Relaxed structures: TiCoGe2Si2

In TiCoGe2Si2, every Ti atom was replaced by Zr, Hf or Ta. Each began in the structure of TiCoGe2Si2, and the atoms and the lattice relaxed within its symmetry.

TiCoGe2Si2 (R3m), relaxed in PW91 (SIESTA):
{"group": "R3m", "cell": {"a": 3.736, "c": 23.73}, "sites": [["Co", "3a", 0, 0, 0.9968], ["Ge", "3a", 0, 0, 0.1033], ["Ge", "3a", 0, 0, 0.3743], ["Si", "3a", 0, 0, 0.6207], ["Si", "3a", 0, 0, 0.9012], ["Ti", "3a", 0, 0, 0.5037]]}

ZrCoGe2Si2 (R3m), relaxed in PW91 (SIESTA):
{"group": "R3m", "cell": {"a": 3.775, "c": 24.58}, "sites": [["Co", "3a", 0, 0, 0.9973], ["Ge", "3a", 0, 0, 0.0984], ["Ge", "3a", 0, 0, 0.372], ["Si", "3a", 0, 0, 0.623], ["Si", "3a", 0, 0, 0.9056], ["Zr", "3a", 0, 0, 0.5038]]}

HfCoGe2Si2 (R3m), relaxed in PW91 (SIESTA):
{"group": "R3m", "cell": {"a": 3.773, "c": 24.326}, "sites": [["Co", "3a", 0, 0, 0.9972], ["Ge", "3a", 0, 0, 0.0994], ["Ge", "3a", 0, 0, 0.3722], ["Hf", "3a", 0, 0, 0.5038], ["Si", "3a", 0, 0, 0.6227], ["Si", "3a", 0, 0, 0.9046]]}

TaCoGe2Si2 (R3m), relaxed in r2SCAN (GPAW):
{"group": "R3m", "cell": {"a": 3.706, "c": 23.408}, "sites": [["Co", "3a", 0, 0, 0.0024], ["Ge", "3a", 0, 0, 0.6283], ["Ge", "3a", 0, 0, 0.8984], ["Si", "3a", 0, 0, 0.0977], ["Si", "3a", 0, 0, 0.3774], ["Ta", "3a", 0, 0, 0.4958]]}

TaCoGe2Si2 (R3m), relaxed in PW91 (SIESTA):
{"group": "R3m", "cell": {"a": 3.746, "c": 23.776}, "sites": [["Co", "3a", 0, 0, 0.0031], ["Ge", "3a", 0, 0, 0.629], ["Ge", "3a", 0, 0, 0.897], ["Si", "3a", 0, 0, 0.0982], ["Si", "3a", 0, 0, 0.3782], ["Ta", "3a", 0, 0, 0.4946]]}

ZrCoGe2Si2 (R3m), held on the lattice of TiCoGe2Si2, relaxed in PBE (VASP):
{"group": "R3m", "cell": {"a": 3.713, "c": 23.61}, "sites": [["Co", "3a", 0, 0, 0.0022], ["Ge", "3a", 0, 0, 0.6278], ["Ge", "3a", 0, 0, 0.9016], ["Si", "3a", 0, 0, 0.0949], ["Si", "3a", 0, 0, 0.3765], ["Zr", "3a", 0, 0, 0.4971]]}

ZrCoGe2Si2 (R3m), held on the lattice of TiCoGe2Si2, relaxed in PW91 (SIESTA):
{"group": "R3m", "cell": {"a": 3.736, "c": 23.728}, "sites": [["Co", "3a", 0, 0, 0.9978], ["Ge", "3a", 0, 0, 0.099], ["Ge", "3a", 0, 0, 0.3719], ["Si", "3a", 0, 0, 0.6234], ["Si", "3a", 0, 0, 0.9048], ["Zr", "3a", 0, 0, 0.5032]]}
